Relaxed structures: In4GaAlAs6

Hydrostatic pressure was applied to In4GaAlAs6. The atoms and the lattice relaxed at each pressure.

In4GaAlAs6 (Cm), relaxed in r2SCAN (VASP):
{"group": "Cm", "cell": {"a": 18.405, "b": 4.212, "c": 8.423, "beta": 103.23}, "sites": [["Al", "2a", 0.4998, 0.5, 0.9999], ["As", "2a", 0.0745, 0, 0.7875], ["As", "2a", 0.0747, 0, 0.2868], ["As", "2a", 0.2499, 0.5, 0.1249], ["As", "2a", 0.2501, 0.5, 0.6253], ["As", "2a", 0.4251, 0, 0.4625], ["As", "2a", 0.4258, 0, 0.9631], ["Ga", "2a", 0.0001, 0, 0.4998], ["In", "2a", 0.1626, 0.5, 0.831], ["In", "2a", 0.1628, 0.5, 0.3318], ["In", "2a", 0.3372, 0, 0.1683], ["In", "2a", 0.3374, 0, 0.6692]]}

In4GaAlAs6 (Cm), relaxed in LDA (VASP):
{"group": "Cm", "cell": {"a": 18.178, "b": 4.171, "c": 8.343, "beta": 103.27}, "sites": [["Al", "2a", 0.4999, 0.5, 0], ["As", "2a", 0.0748, 0, 0.7868], ["As", "2a", 0.0749, 0, 0.2879], ["As", "2a", 0.2497, 0.5, 0.1249], ["As", "2a", 0.2503, 0.5, 0.6251], ["As", "2a", 0.4251, 0, 0.4624], ["As", "2a", 0.4253, 0, 0.963], ["Ga", "2a", 0.0001, 0, 0.4999], ["In", "2a", 0.1628, 0.5, 0.8307], ["In", "2a", 0.1628, 0.5, 0.332], ["In", "2a", 0.337, 0, 0.1686], ["In", "2a", 0.3374, 0, 0.6689]]}

In4GaAlAs6 (started in Cm), at 1 GPa, relaxed in r2SCAN (VASP):
12
Lattice="0.0001 4.1898 0 1.9265 0.0001 -8.1548 -9.157 -2.095 -0.0104" pbc="T T T"
As -5.945 0 -7.863
In -1.376 2.095 -6.78
As 0.155 0 -6.424
In -4.89 0 -5.464
As -3.376 2.095 -5.104
Ga 0.961 0.001 -4.077
As -6.895 0.001 -3.78
In -2.341 2.095 -2.708
As -0.813 0 -2.341
In -5.853 0 -1.379
As -4.336 2.095 -1.023
Al -9.154 2.094 -0.01

In4GaAlAs6 (started in Cm), at 1 GPa, relaxed in LDA (VASP):
12
Lattice="0 4.1505 0.0001 1.9085 -0.0002 -8.0787 -9.041 -2.0752 -0.0032" pbc="T T T"
As -5.854 0 -7.783
In -1.357 2.074 -6.711
As 0.151 -0.001 -6.356
In -4.825 0.001 -5.406
As -3.333 2.076 -5.051
Ga 0.953 0 -4.039
As -6.806 0 -3.739
In -2.31 2.074 -2.683
As -0.802 -0.001 -2.327
In -5.773 0.001 -1.364
As -4.277 2.076 -1.01
Al -9.039 2.075 -0.003

In4GaAlAs6 (started in Cm), at 2 GPa, relaxed in r2SCAN (VASP):
12
Lattice="0.0001 4.1696 -0.0001 1.9172 0.0001 -8.1154 -9.1139 -2.0849 -0.0107" pbc="T T T"
As -5.919 0 -7.825
In -1.369 2.085 -6.747
As 0.155 0 -6.392
In -4.868 0 -5.438
As -3.36 2.085 -5.079
Ga 0.956 0.001 -4.057
As -6.865 0 -3.763
In -2.33 2.085 -2.696
As -0.808 0 -2.33
In -5.826 0 -1.372
As -4.316 2.085 -1.019
Al -9.111 2.084 -0.011

In4GaAlAs6 (started in Cm), at 2 GPa, relaxed in LDA (VASP):
12
Lattice="-0.0001 4.1313 0.0001 1.8995 -0.0001 -8.0413 -8.9984 -2.0655 -0.0032" pbc="T T T"
As -5.828 0 -7.747
In -1.35 2.065 -6.679
As 0.152 -0.001 -6.326
In -4.804 0.001 -5.382
As -3.318 2.066 -5.028
Ga 0.948 0 -4.02
As -6.775 0 -3.722
In -2.298 2.064 -2.67
As -0.797 -0.001 -2.316
In -5.746 0.001 -1.358
As -4.257 2.067 -1.005
Al -8.996 2.066 -0.004

In4GaAlAs6 (started in Cm), at 3 GPa, relaxed in r2SCAN (VASP):
12
Lattice="0 4.1509 0 1.9084 -0.0001 -8.0784 -9.074 -2.0754 -0.011" pbc="T T T"
As -5.897 -0.001 -7.792
In -1.361 2.075 -6.714
As 0.157 0 -6.36
In -4.849 -0.001 -5.416
As -3.347 2.074 -5.058
Ga -8.12 -2.071 -4.047
As -6.834 0.003 -3.745
In -2.321 2.075 -2.685
As -0.804 0 -2.32
In -5.8 -0.001 -1.365
As -4.296 2.075 -1.012
Al 0.001 4.15 -0.001

In4GaAlAs6 (started in Cm), at 3 GPa, relaxed in LDA (VASP):
12
Lattice="-0.0001 4.1132 0 1.8912 -0.0001 -8.0063 -8.9584 -2.0564 -0.003" pbc="T T T"
As -5.804 0 -7.714
In -1.343 2.056 -6.65
As 0.153 0 -6.298
In -4.783 0.001 -5.358
As -3.303 2.057 -5.006
Ga 0.944 0 -4.002
As -6.746 0 -3.705
In -2.287 2.056 -2.659
As -0.792 -0.001 -2.305
In -5.721 0.001 -1.352
As -4.238 2.058 -1
Al -8.957 2.057 -0.004

In4GaAlAs6 (started in Cm), at 4 GPa, relaxed in r2SCAN (VASP):
12
Lattice="0 4.133 0 1.9 -0.0001 -8.044 -9.0351 -2.0664 -0.0112" pbc="T T T"
Al -7.132 2.066 -8.054
As -5.871 -0.001 -7.759
In -1.355 2.066 -6.688
As 0.157 0 -6.333
In -4.829 -0.001 -5.392
As -3.332 2.065 -5.037
Ga 0.947 0.004 -4.018
As -6.808 0.003 -3.731
In -2.309 2.066 -2.674
As -0.799 -0.001 -2.308
In -5.776 0 -1.362
As -4.278 2.066 -1.01

In4GaAlAs6 (started in Cm), at 4 GPa, relaxed in LDA (VASP):
12
Lattice="-0.0001 4.0963 0 1.8834 0 -7.9734 -8.9206 -2.048 -0.0028" pbc="T T T"
As -5.781 0 -7.683
In -1.337 2.048 -6.623
As 0.154 0 -6.272
In -4.764 0 -5.336
As -3.289 2.048 -4.986
Ga 0.941 0 -3.985
As -6.719 0 -3.69
In -2.277 2.047 -2.648
As -0.788 -0.001 -2.296
In -5.697 0.001 -1.346
As -4.219 2.049 -0.996
Al -8.919 2.048 -0.003
